Crystal record: EuPd6Si6 (Ibam)

The starting structure is that of SrPd6Si6 (Ibam), with Sr replaced by Eu.

Method
VASP relaxed the atoms and the lattice in PBE+U, with PBE PAW potentials (Si, Pd, Eu), a 520 eV cutoff, Gaussian smearing of 0.1 eV, U = 6 eV on Eu f and 5×5×5 k-points along the computed cell's own vectors. The spins are collinear and spin–orbit coupling is left out, so no moment has an orbital part. An atom's moment is the part within a sphere round it, so the atoms' moments needn't add up to the cell's. In a test, a search of spin orders like the one below ended with antiparallel spins for three in four known antiferromagnets, and with parallel ones for seven in eight ferromagnets.

Computing times, on virtual CPUs of a shared Intel Xeon server
Method | k-points | Work | Runs | Total CPU time
PBE+U (VASP) | 5×5×5 | 1 cell of 26 atoms, relaxed | 4 | 15 h
A total includes any relaxation, mostly from another method's geometry, and further runs for band edges, spin states, other properties or references, whose cells and meshes can differ.

The PBE+U formation energy is against the pure elements, each relaxed by the same method, and has no fitted corrections. In a test on known compounds, such values lay typically 0.05 eV per atom from measured enthalpies, and over 0.18 in one case of ten. It doesn't show whether the crystal is stable against other compounds.

Structure
The crystal is orthorhombic (Ibam). Its 26-atom cell in JSON:
{"lattice_angstrom": [[-4.0404, 4.1867, 6.1401], [4.0404, -4.1867, 6.1401], [4.0404, 4.1867, -6.1401]], "species": ["Si", "Si", "Si", "Si", "Si", "Si", "Si", "Si", "Si", "Si", "Si", "Si", "Pd", "Pd", "Pd", "Pd", "Pd", "Pd", "Pd", "Pd", "Pd", "Pd", "Pd", "Pd", "Eu", "Eu"], "fractional": [[0.5372, 0.2183, 0.9917], [0.2265, 0.5455, 0.0083], [0.7265, 0.7183, 0.6811], [0.0372, 0.0455, 0.3189], [0.4628, 0.7817, 0.0083], [0.7735, 0.4545, 0.9917], [0.2735, 0.2817, 0.3189], [0.9628, 0.9545, 0.6811], [0.2356, 0.4373, 0.6729], [0.7644, 0.5627, 0.3271], [0.2644, 0.9373, 0.2017], [0.7356, 0.0627, 0.7983], [0.9615, 0.6806, 0.0028], [0.6778, 0.9587, 0.9972], [0.1778, 0.1806, 0.7191], [0.4615, 0.4587, 0.2809], [0.0385, 0.3194, 0.9972], [0.3222, 0.0413, 0.0028], [0.8222, 0.8194, 0.2809], [0.5385, 0.5413, 0.7191], [0.0315, 0.681, 0.7125], [0.9685, 0.319, 0.2875], [0.5315, 0.819, 0.3505], [0.4685, 0.181, 0.6495], [0.75, 0.25, 0.5], [0.25, 0.75, 0.5]]}

Spin moments in μB, in the same order of atoms:
PBE+U: 0.00 0.00 0.00 0.00 0.00 0.00 0.00 0.00 0.00 0.00 0.00 0.00 0.00 0.00 0.00 0.00 0.00 0.00 0.00 0.00 0.00 0.00 0.00 0.00 6.72 6.72

Results
Property | Method and value
Net spin moment of the 26-atom cell | PBE+U gives 14.11 μB
Formation energy | PBE+U gives −0.631 eV/atom
Volume | PBE+U gives 15.98 Å³ per atom

In PBE+U the state given has parallel spins, and no gap or one of under 0.1 eV. Its spins started with sizes of 7 μB on Eu. The crystal was first relaxed from a start with parallel spins, and one other pattern of signs was then tried at that geometry. The first state is the one given. The other had antiparallel spins that cancel, and lay within 1 meV per atom of Eu of it, above or below. So small a difference leaves the true order open. The relaxation kept the symmetry of the atoms and their starting spins. Any distortions of under 0.02 Å were then averaged out.